Computed properties of Li2CoTiO4 (P-1)

This crystal was built from Li2CoTiO4 (C2/m; itself made from LiCoO2 by substitution) by rearranging the Li and Co atoms into a pattern of space group P-1.

PBE: plane-wave DFT, gave the structure
HSE06: hybrid DFT, at the PBE geometry

Computing times, on virtual CPUs of a shared Intel Xeon (Granite Rapids) server
Method | k-points | One run
PBE | 6×6×6 | 58 s on 16 CPUs
r2SCAN | 6×6×6 | 3.2 min on 6 CPUs
HSE06 | 3×3×3 | 10 min on 2 CPUs
One run is the wall time to compute the 16-atom cell from scratch, at fixed geometry with those k-points, plus any analysis of its bands, orbitals and charges, which differs between methods.

The HSE06 k-mesh misses a band edge, which was reached by a step of 0.10 eV along the PBE bands. Bulk Li2CoTiO4 (P-1 order) was computed with parallel spins. At its relaxed geometry under PBE, one antiparallel start ends about 140 meV per magnetic atom higher, and no other order was tried.

Method | Band gap (eV) | Formation energy (eV/atom) | Spin moment per atom (μB) | Volume per atom (Å³)
PBE | 0.03 | −2.096 | 0.38 | 8.99
HSE06 | 2.73 | n/a | 0.38 | n/a

The PBE gap is so narrow that the bands may be crossed or inverted.

At 0 K, the machine-learned potential MACE-MPA-0 finds no imaginary vibration in a supercell of 32 atoms. In PBE another ordering, of space group C2/m, lies 8 meV/atom lower.

The crystal is triclinic (P-1). Its primitive cell in fractional coordinates:
a, b, c = 5.076, 5.954, 5.825 Å; α, β, γ = 119.71°, 107.54°, 73.41°
Li 0.494 0.9939 0.2324
Li 0.506 0.0061 0.7676
Li 0.0075 0.2435 0.0008
Li 0.9925 0.7565 0.9992
Co 0.4869 0.4996 0.2204
Co 0.5131 0.5004 0.7796
O 0.7579 0.6311 0.1406
O 0.7584 0.1409 0.1483
O 0.2421 0.3689 0.8594
O 0.2416 0.8591 0.8517
O 0.7762 0.1106 0.6183
O 0.7629 0.6134 0.6114
O 0.2238 0.8894 0.3817
O 0.2371 0.3866 0.3886
Ti 0.0134 0.756 0.5111
Ti 0.9866 0.244 0.4889